Crystal record: NbW3CN3 (P-6m2)

The starting structure is that of WN (P-6m2), with 1/4 of the W replaced by Nb and 1/4 of the N replaced by C in one ordered arrangement.

r2SCAN: meta-GGA DFT (our DFT code), gave the structure
PBEsol: plane-wave DFT (our DFT code), relaxed for itself

Computing times, on virtual CPUs of a shared AMD EPYC server
Method | k-points | One run
r2SCAN (our DFT code) | 7×7×12 | 31 s on 1 CPU
PBEsol (our DFT code) | 7×7×12 | 19 s on 1 CPU
SCAN (VASP) | 7×7×12 | not given
HSE06 (our DFT code) | 6×6×10 | 39 s on 4 CPUs
HSE12 (our DFT code) | 6×6×10 | 41 s on 4 CPUs
PBEsol+DMFT (w2dynamics) | 18×10×10 | not given
One run is the wall time to compute the 8-atom cell from scratch, at fixed geometry with those k-points, plus any analysis of its bands, orbitals and charges, which differs between methods. DMFT's k-points and times are for primitive cells, which can have fewer atoms, and one run covers its bands and all the iterations of its loop.

The formation energy's elemental references include diamond-cubic C. The resistivity is only the part that phonons cause in a perfect, ordered crystal, by the Boltzmann equation with harmonic phonons and no thermal expansion. In tests, half of 74 compounds measured 1.1 to 2 times r2SCAN's value, or 1.2 to 2.1 times PBEsol's, in part from their defects. A quarter measured more, carbides often several times as much, and a few about a third less than was computed. Spin-orbit coupling is left out, and can matter with W: in tests with Ta, W, Re, Ir and Pt, leaving it out put the resistivity 4 to 36% low. The mean over directions is the inverse of the mean conductivity, and is near a polycrystal's value.

The crystal is hexagonal (P-6m2). Its primitive cell in POSCAR format:
NbW3CN3
1.0
5.8033 0 0
-2.9017 5.0258 0
0 0 2.8461
C N Nb W
1 3 1 3
Direct
0.3333 0.6667 0
0.3381 0.169 0
0.831 0.169 0
0.831 0.6619 0
0 0 0.5
0.0026 0.5013 0.5
0.4987 0.9974 0.5
0.4987 0.5013 0.5

At 0 K, r2SCAN finds no imaginary vibration in a supercell of 160 atoms.

Method | Formation energy (eV/atom) | Volume per atom (Å³) | Resistivity from phonons at 300 K (mean over directions), in μΩ cm | Bulk modulus (GPa)
r2SCAN | −0.546 | 10.38 | 22.6 | n/a
PBEsol | −0.607 | 10.23 | 18.9 | 392

It has no band gap in r2SCAN, and the states at the Fermi level are mainly W d. It has none in HSE06 or HSE12 either. BEEF-vdW in the program VASP disagrees on the formation energy, giving −0.384 eV/atom. Dynamical mean-field theory (PBEsol+DMFT in w2dynamics; U = 3.1 eV and J = 0.48 eV on Nb d; a static U of 6 eV on N p) describes the paramagnet at 600 K. Such results depend on U and J, and some true Mott insulators stay metals. The paramagnet is a Fermi liquid. It has a mass enhancement of 1.0 and no large unscreened d moment.